Relaxed structures: CoPdNi2Te6

In CoPdNi2Te6, one Ni atom in 6 (next to 1 Pd and 6 Te) was replaced by Mn or Cu. All runs used one cell of 30 atoms, in which the atoms and the lattice relaxed.

CoPdNi2Te6 (R3), relaxed in PBEsol (VASP):
{"group": "R3", "cell": {"a": 6.785, "c": 15.805}, "sites": [["Co", "3a", 0, 0, 0.6743], ["Ni", "3a", 0, 0, 0.0007], ["Ni", "3a", 0, 0, 0.4945], ["Pd", "3a", 0, 0, 0.1796], ["Te", "9b", 0.0007, 0.3364, 0.0828], ["Te", "9b", 0.0077, 0.6485, 0.2543]]}

CoPdNi2Te6 (R3), relaxed in GAM (VASP):
{"group": "R3", "cell": {"a": 7.048, "c": 16.099}, "sites": [["Co", "3a", 0, 0, 0.3264], ["Ni", "3a", 0, 0, 0.0004], ["Ni", "3a", 0, 0, 0.4989], ["Pd", "3a", 0, 0, 0.8237], ["Te", "9b", 0.0006, 0.3323, 0.9204], ["Te", "9b", 0.0323, 0.6824, 0.0762]]}

CoPdNi2Te6 (R3), relaxed in r2SCAN (VASP) (doubtful: it relaxed to a cell whose proportions differ from the given one's by over 8%):
{"group": "R3", "cell": {"a": 6.696, "c": 17.067}, "sites": [["Co", "3a", 0, 0, 0.3164], ["Ni", "3a", 0, 0, 0.0081], ["Ni", "3a", 0, 0, 0.5133], ["Pd", "3a", 0, 0, 0.8141], ["Te", "9b", 0.0152, 0.3478, 0.5839], ["Te", "9b", 0.0419, 0.682, 0.0786]]}

Mn substituting for Ni (next to 1 Pd and 6 Te) in CoPdNi2Te6 (R3), 1 in 6, spin-polarized, relaxed in PBEsol (VASP):
30
Lattice="-6.7791 0 0 3.3895 -5.8709 0 0 0 15.9445" pbc="T T T"
Mn 0 0 0.019
Co 0 -3.914 0.127
Te -1.118 -5.854 1.34
Te 2.239 -3.912 1.34
Te -1.121 -1.976 1.34
Ni -3.39 -1.957 2.564
Pd 0 0 2.905
Te -2.243 -3.758 4.09
Te -5.522 -2.049 4.09
Te -2.403 -0.064 4.09
Ni 0 -3.914 5.328
Co -3.39 -1.957 5.484
Te -4.509 -3.922 6.643
Te -1.129 -1.944 6.643
Te -4.531 -0.005 6.643
Ni 0 0 7.881
Pd 0 -3.914 8.183
Te -2.411 -3.963 9.359
Te -5.616 -1.801 9.359
Te -2.141 -0.107 9.359
Ni -3.39 -1.957 10.619
Co 0 0 10.738
Te -1.131 -5.857 11.923
Te 2.248 -3.922 11.923
Te -1.117 -1.963 11.923
Ni 0 -3.914 13.166
Pd -3.39 -1.957 13.46
Te 1.147 -5.713 14.664
Te -2.132 -4.008 14.664
Te 0.984 -2.021 14.664

Mn substituting for Ni (next to 1 Pd and 6 Te) in CoPdNi2Te6 (R3), 1 in 6, spin-polarized, relaxed in GAM (VASP) (doubtful):
30
Lattice="-7.0906 0 0 3.5453 -6.1406 0 0 0 16.22" pbc="T T T"
Co 0 -4.094 0.177
Te -1.11 -6.134 1.396
Te 2.322 -4.036 1.396
Te -1.211 -2.112 1.396
Ni -3.545 -2.047 2.789
Pd 0 0 2.885
Te -2.388 -3.917 4.242
Te -5.744 -2.114 4.242
Te -2.505 -0.109 4.242
Ni 0 -4.094 5.424
Co -3.545 -2.047 5.536
Te -1.179 -6.128 6.708
Te 2.351 -4.098 6.708
Te -1.172 -2.056 6.708
Ni 0 0 8.136
Pd 0 -4.094 8.261
Te -2.539 -4.196 9.547
Te -5.91 -1.844 9.547
Te -2.187 -0.1 9.547
Ni -3.545 -2.047 10.763
Co 0 0 10.888
Te -4.704 -4.089 12.051
Te -1.197 -2.03 12.051
Te -4.734 -0.022 12.051
Ni 0 -4.094 13.401
Pd -3.545 -2.047 13.605
Te 1.049 -5.931 14.903
Te -2.116 -4.084 14.903
Te 1.066 -2.266 14.903
Mn 0 0 16.217

Mn substituting for Ni (next to 1 Pd and 6 Te) in CoPdNi2Te6 (R3), 1 in 6, spin-polarized, relaxed in r2SCAN (VASP) (doubtful):
30
Lattice="-6.7385 0 0 3.3693 -5.8357 0 0 0 17.1699" pbc="T T T"
Co 0 -3.89 0.333
Te -4.458 -3.91 1.503
Te -1.123 -1.905 1.503
Te -4.527 -0.02 1.503
Ni -3.369 -1.945 2.766
Pd 0 0 3.187
Te -2.294 -3.684 4.438
Te -5.413 -2.007 4.438
Te -2.401 -0.145 4.438
Ni 0 -3.89 5.618
Co -3.369 -1.945 6.05
Te -1.082 -5.745 7.161
Te 2.147 -3.9 7.161
Te -1.065 -2.026 7.161
Ni 0 0 8.358
Pd 0 -3.89 8.901
Te -2.434 -4.04 10.067
Te -5.651 -1.707 10.067
Te -2.022 -0.088 10.067
Ni -3.369 -1.945 11.261
Co 0 0 11.691
Te -4.444 -3.809 12.803
Te -1.218 -1.945 12.803
Te -4.446 -0.082 12.803
Ni 0 -3.89 14.009
Pd -3.369 -1.945 14.529
Te 0.998 -5.598 15.75
Te -1.978 -3.901 15.75
Te 0.98 -2.172 15.75
Mn 0 0 17.083

Cu substituting for Ni (next to 1 Pd and 6 Te) in CoPdNi2Te6 (R3), 1 in 6, relaxed in PBEsol (VASP):
30
Lattice="-6.8087 0 0 3.4043 -5.8965 0 0 0 15.81" pbc="T T T"
Co 0 -3.931 0.174
Te -4.563 -3.862 1.351
Te -1.182 -2.021 1.351
Te -4.467 -0.014 1.351
Ni -3.404 -1.965 2.624
Pd 0 0 2.803
Te -2.244 -3.8 4.047
Te -5.574 -2.053 4.047
Te -2.396 -0.043 4.047
Ni 0 -3.931 5.284
Co -3.404 -1.965 5.393
Te -4.519 -3.937 6.581
Te -1.139 -1.945 6.581
Te -4.555 -0.014 6.581
Ni 0 0 7.824
Pd 0 -3.931 8.101
Te -2.418 -3.978 9.278
Te -5.64 -1.814 9.278
Te -2.155 -0.105 9.278
Ni -3.404 -1.965 10.526
Co 0 0 10.646
Te -1.148 -5.886 11.833
Te 2.267 -3.948 11.833
Te -1.119 -1.959 11.833
Ni 0 -3.931 13.033
Pd -3.404 -1.965 13.349
Te 1.106 -5.73 14.539
Te -2.111 -3.989 14.539
Te 1.005 -2.074 14.539
Cu 0 0 15.8

Cu substituting for Ni (next to 1 Pd and 6 Te) in CoPdNi2Te6 (R3), 1 in 6, relaxed in GAM (VASP):
30
Lattice="-7.0889 0 0 3.5445 -6.1392 0 0 0 16.0468" pbc="T T T"
Co 0 -4.093 0.154
Te -4.76 -4.026 1.349
Te -1.222 -2.109 1.349
Te -4.651 -0.004 1.349
Ni -3.544 -2.046 2.708
Pd 0 0 2.801
Te -2.367 -3.9 4.134
Te -5.738 -2.139 4.134
Te -2.528 -0.1 4.134
Ni 0 -4.093 5.346
Co -3.544 -2.046 5.452
Te -1.173 -6.133 6.626
Te 2.354 -4.089 6.626
Te -1.181 -2.056 6.626
Ni 0 0 8.051
Pd 0 -4.093 8.176
Te -2.538 -4.196 9.461
Te -5.909 -1.843 9.461
Te -2.186 -0.1 9.461
Ni -3.544 -2.046 10.675
Co 0 0 10.798
Te -4.706 -4.092 11.966
Te -1.193 -2.029 11.966
Te -4.735 -0.018 11.966
Ni 0 -4.093 13.344
Pd -3.544 -2.046 13.511
Te 1.091 -5.937 14.787
Te -2.143 -4.115 14.787
Te 1.052 -2.226 14.787
Cu 0 0 16.028

Cu substituting for Ni (next to 1 Pd and 6 Te) in CoPdNi2Te6 (R3), 1 in 6, relaxed in r2SCAN (VASP) (doubtful: it relaxed to a cell whose proportions differ from the given one's by over 8%):
30
Lattice="-6.7202 0 0 3.3601 -5.8199 0 0 0 17.0717" pbc="T T T"
Co 0 -3.88 0.355
Te -4.43 -3.923 1.461
Te -1.108 -1.875 1.461
Te -4.543 -0.022 1.461
Ni -3.36 -1.94 2.711
Pd 0 0 3.175
Te -2.276 -3.66 4.381
Te -5.392 -2.019 4.381
Te -2.413 -0.141 4.381
Ni 0 -3.88 5.573
Co -3.36 -1.94 5.973
Te -1.079 -5.739 7.108
Te 2.149 -3.884 7.108
Te -1.071 -2.016 7.108
Ni 0 0 8.313
Pd 0 -3.88 8.855
Te -2.429 -4.031 10.025
Te -5.637 -1.701 10.025
Te -2.015 -0.088 10.025
Ni -3.36 -1.94 11.219
Co 0 0 11.64
Te -4.421 -3.799 12.769
Te -1.219 -1.929 12.769
Te -4.44 -0.091 12.769
Ni 0 -3.88 13.945
Pd -3.36 -1.94 14.525
Te 1.005 -5.551 15.7
Te -1.95 -3.915 15.7
Te 0.945 -2.174 15.7
Cu 0 0 16.857
